Relaxed structures: Ga4Al2As5Sb

One point defect at a time was put into Ga4Al2As5Sb: As-on-Ga antisite (site 4 of 4); As vacancy (site 1 of 5); As interstitial. The perfect cell has 36 atoms. Its lattice was held, and the atoms relaxed.

Ga4Al2As5Sb (P3m1), relaxed in PBE (VASP):
{"group": "P3m1", "cell": {"a": 4.107, "c": 20.375}, "sites": [["Al", "1b", "1/3", "2/3", 0.5097], ["Al", "1c", "2/3", "1/3", 0.3239], ["As", "1b", "1/3", "2/3", 0.285], ["As", "1b", "1/3", "2/3", 0.6315], ["As", "1b", "1/3", "2/3", 0.9581], ["As", "1c", "2/3", "1/3", 0.1214], ["As", "1c", "2/3", "1/3", 0.7948], ["Ga", "1b", "1/3", "2/3", 0.1618], ["Ga", "1b", "1/3", "2/3", 0.8352], ["Ga", "1c", "2/3", "1/3", 0.6721], ["Ga", "1c", "2/3", "1/3", 0.9984], ["Sb", "1c", "2/3", "1/3", 0.4562]]}

A neutral As-on-Ga antisite (site 4 of 4) in Ga4Al2As5Sb (P3m1), 36-atom cell, spin-polarized, relaxed in PBE (VASP):
{"group": "P31m", "cell": {"a": 7.114, "c": 20.375}, "sites": [["Al", "1a", 0, 0, 0.5102], ["Al", "2b", "1/3", "2/3", 0.5078], ["Al", "3c", 0, 0.6676, 0.3244], ["As", "1a", 0, 0, 0.2846], ["As", "1a", 0, 0, 0.6325], ["As", "1a", 0, 0, 0.834], ["As", "1a", 0, 0, 0.9632], ["As", "2b", "1/3", "2/3", 0.2859], ["As", "2b", "1/3", "2/3", 0.6298], ["As", "2b", "1/3", "2/3", 0.9585], ["As", "3c", 0, 0.6494, 0.7925], ["As", "3c", 0, 0.6656, 0.1223], ["Ga", "1a", 0, 0, 0.1617], ["Ga", "2b", "1/3", "2/3", 0.1632], ["Ga", "2b", "1/3", "2/3", 0.8361], ["Ga", "3c", 0, 0.6635, 0.6701], ["Ga", "3c", 0, 0.6638, 0.9996], ["Sb", "3c", 0, 0.6682, 0.4562]]}

A neutral As vacancy (site 1 of 5) in Ga4Al2As5Sb (P3m1), 36-atom cell, relaxed in PBE (VASP):
{"group": "P31m", "cell": {"a": 7.114, "c": 20.375}, "sites": [["Al", "1a", 0, 0, 0.3247], ["Al", "2b", "1/3", "2/3", 0.3166], ["Al", "3c", 0, 0.3378, 0.509], ["As", "1a", 0, 0, 0.7951], ["As", "2b", "1/3", "2/3", 0.1214], ["As", "2b", "1/3", "2/3", 0.799], ["As", "3c", 0, 0.326, 0.2798], ["As", "3c", 0, 0.3272, 0.963], ["As", "3c", 0, 0.3357, 0.6321], ["Ga", "1a", 0, 0, 0.0163], ["Ga", "1a", 0, 0, 0.6718], ["Ga", "2b", "1/3", "2/3", 0.675], ["Ga", "2b", "1/3", "2/3", 0], ["Ga", "3c", 0, 0.3052, 0.1534], ["Ga", "3c", 0, 0.3284, 0.8392], ["Sb", "1a", 0, 0, 0.4575], ["Sb", "2b", "1/3", "2/3", 0.4519]]}

A neutral As interstitial in Ga4Al2As5Sb (P3m1), 36-atom cell, spin-polarized, relaxed in PBE (VASP):
37
Lattice="0 7.114 0 -6.1609 -3.557 0 0 0 20.3746" pbc="T T T"
As -6.083 -1.214 2.353
As -4.044 2.318 2.353
As -1.977 5.884 2.485
Ga -1.973 1.199 3.139
Ga -4.078 4.666 3.139
Ga -6.041 1.117 3.209
As -1.831 1.154 5.611
As -3.969 4.566 5.611
As -5.868 1.017 5.723
Al -1.793 5.778 6.069
Al -5.938 -1.326 6.584
Al -3.875 2.249 6.584
Sb -3.15 -0.553 8.097
Sb -0.111 2.304 9.321
Sb -4.105 2.501 9.321
As -2.069 -1.177 10.36
Al -6.122 1.163 10.402
Al -4.208 -2.312 10.648
Al -2.155 1.243 10.648
As -0.034 4.762 12.919
As -4.244 -2.35 13.091
As -2.141 1.294 13.091
Ga -2.114 -1.151 13.733
Ga -4.216 2.402 13.868
Ga -0.081 2.45 13.868
As -2.066 -1.179 16.221
As -4.143 2.378 16.323
As -0.024 2.399 16.323
Ga -4.106 -2.35 17.054
Ga -2.071 1.174 17.054
Ga -0.041 4.766 17.078
As -6.147 1.178 19.533
As -2.021 1.15 19.528
As -4.06 4.732 19.528
Ga -6.122 -1.2 20.264
Ga -4.075 2.345 20.264
Ga -2.014 5.906 20.365
